Relaxed structures: Ti4CrAlC2

Films of Ti4CrAlC2 with (11-20) faces were cut to different thicknesses. Each has the bulk's composition, and bare surfaces. The in-plane lattice was held at the bulk's, and all atoms relaxed.

The (11-20) surface of Ti4CrAlC2 (P-6m2), 4.5 Å film, spin-polarized, relaxed in PBEsol:
24
Lattice="13.5252 0 0 0 5.1799 0 0 0 15.9909" pbc="T T F"
C 3.455 4.277 6.508
C 10.07 4.277 6.508
Ti 4.72 0.682 6.601
Ti 8.806 0.682 6.601
Al 0 0.944 6.633
Ti 2.294 2.65 6.609
Ti 11.231 2.65 6.609
Cr 6.763 2.754 7.02
Cr 6.763 0.347 7.995
C 3.483 1.658 7.995
C 10.042 1.658 7.995
Ti 4.616 3.42 7.995
Ti 8.909 3.42 7.995
Al 0 3.54 7.995
Ti 2.304 5.141 7.995
Ti 11.221 5.141 7.995
Cr 6.763 2.754 8.971
Ti 4.72 0.682 9.39
Ti 8.806 0.682 9.39
Al 0 0.944 9.358
Ti 2.294 2.65 9.382
Ti 11.231 2.65 9.382
C 3.455 4.277 9.483
C 10.07 4.277 9.483

The (11-20) surface of Ti4CrAlC2 (P-6m2), 4.5 Å film, spin-polarized, relaxed in r2SCAN (doubtful):
24
Lattice="13.7821 0 0 0 5.2435 0 0 0 15.9909" pbc="T T F"
C 3.467 4.36 6.516
C 10.315 4.36 6.516
Ti 4.743 0.683 6.611
Ti 9.039 0.683 6.611
Ti 2.292 2.731 6.626
Ti 11.49 2.731 6.626
Al 0 1.045 6.653
Cr 6.891 2.605 7.051
Ti 2.324 0.008 7.995
Ti 11.458 0.008 7.995
C 3.517 1.701 7.995
C 10.265 1.701 7.995
Ti 4.672 3.477 7.995
Ti 9.11 3.477 7.995
Al 0 3.671 7.995
Cr 6.891 5.234 7.995
Cr 6.891 2.605 8.94
Al 0 1.045 9.338
Ti 4.743 0.683 9.38
Ti 9.039 0.683 9.38
Ti 2.292 2.731 9.365
Ti 11.49 2.731 9.365
C 3.467 4.36 9.475
C 10.315 4.36 9.475

The (11-20) surface of Ti4CrAlC2 (P-6m2), 6.0 Å film, spin-polarized, relaxed in PBEsol (doubtful):
32
Lattice="13.5252 0 0 0 5.1799 0 0 0 17.4864" pbc="T T F"
Ti 4.625 0.722 6.539
Ti 8.9 0.722 6.539
Ti 2.304 2.714 6.512
Ti 11.222 2.714 6.512
C 3.411 4.336 6.523
C 10.115 4.336 6.523
Al 0 1.087 6.843
Cr 6.763 2.159 7.451
C 3.425 1.74 7.882
C 10.1 1.74 7.882
Al 0 3.585 7.884
Ti 2.278 0.011 8.024
Ti 11.248 0.011 8.024
Cr 6.763 5.099 7.969
Ti 4.592 3.503 8.051
Ti 8.933 3.503 8.051
Ti 4.592 0.913 9.435
Ti 8.933 0.913 9.435
Cr 6.763 2.509 9.517
Ti 2.278 2.601 9.462
Ti 11.248 2.601 9.462
Al 0 0.995 9.603
C 3.425 4.33 9.604
C 10.1 4.33 9.604
Cr 6.763 4.749 10.035
Al 0 3.677 10.643
Ti 4.625 3.312 10.947
Ti 8.9 3.312 10.947
Ti 2.304 0.124 10.974
Ti 11.222 0.124 10.974
C 3.411 1.746 10.964
C 10.115 1.746 10.964

The (11-20) surface of Ti4CrAlC2 (P-6m2), 7.5 Å film, spin-polarized, relaxed in PBEsol:
40
Lattice="13.5252 0 0 0 5.1799 0 0 0 18.9818" pbc="T T F"
Ti 2.305 2.735 6.525
Ti 11.22 2.735 6.525
C 3.452 4.353 6.508
C 10.073 4.353 6.508
Ti 4.721 0.713 6.612
Ti 8.804 0.713 6.612
Al 0 1.073 6.816
Cr 6.763 1.975 7.554
C 3.426 1.751 7.889
C 10.099 1.751 7.889
Ti 2.295 0.032 7.961
Ti 11.23 0.032 7.961
Ti 4.598 3.487 8.008
Ti 8.927 3.487 8.008
Al 0 3.59 7.984
Cr 6.763 5.07 8.347
Al 0 0.856 9.491
Ti 4.597 0.937 9.491
Ti 8.928 0.937 9.491
Ti 2.26 2.611 9.491
Cr 6.763 2.615 9.491
Ti 11.265 2.611 9.491
C 3.394 4.348 9.491
C 10.131 4.348 9.491
Cr 6.763 5.07 10.635
Ti 2.295 0.032 11.021
Ti 11.23 0.032 11.021
Ti 4.598 3.487 10.974
Ti 8.927 3.487 10.974
Al 0 3.59 10.998
C 3.426 1.751 11.093
C 10.099 1.751 11.093
Cr 6.763 1.975 11.428
Al 0 1.073 12.165
Ti 4.721 0.713 12.37
Ti 8.804 0.713 12.37
Ti 2.305 2.735 12.456
Ti 11.22 2.735 12.456
C 3.452 4.353 12.474
C 10.073 4.353 12.474

The (11-20) surface of Ti4CrAlC2 (P-6m2), 7.5 Å film, spin-polarized, relaxed in r2SCAN (doubtful):
40
Lattice="13.7821 0 0 0 5.2435 0 0 0 18.9818" pbc="T T F"
Ti 4.587 0.735 6.495
Ti 9.195 0.735 6.495
Ti 2.309 2.726 6.479
Ti 11.473 2.726 6.479
C 3.428 4.364 6.492
C 10.354 4.364 6.492
Al 0 1.118 6.838
Cr 6.891 2.268 7.151
C 3.43 1.764 7.889
C 10.352 1.764 7.889
Ti 2.275 0.025 7.971
Ti 11.507 0.025 7.971
Ti 4.578 3.535 8.016
Ti 9.204 3.535 8.016
Al 0 3.617 8.005
Cr 6.891 5.106 7.974
Al 0 0.862 9.491
Ti 4.606 0.929 9.491
Ti 9.176 0.929 9.491
Cr 6.891 2.549 9.491
Ti 2.239 2.626 9.491
Ti 11.543 2.626 9.491
C 3.389 4.399 9.491
C 10.394 4.399 9.491
Ti 2.275 0.025 11.01
Ti 11.507 0.025 11.01
Ti 4.578 3.535 10.966
Ti 9.204 3.535 10.966
Al 0 3.617 10.977
Cr 6.891 5.106 11.008
C 3.43 1.764 11.093
C 10.352 1.764 11.093
Cr 6.891 2.268 11.83
Al 0 1.118 12.144
Ti 4.587 0.735 12.486
Ti 9.195 0.735 12.486
Ti 2.309 2.726 12.503
Ti 11.473 2.726 12.503
C 3.428 4.364 12.49
C 10.354 4.364 12.49
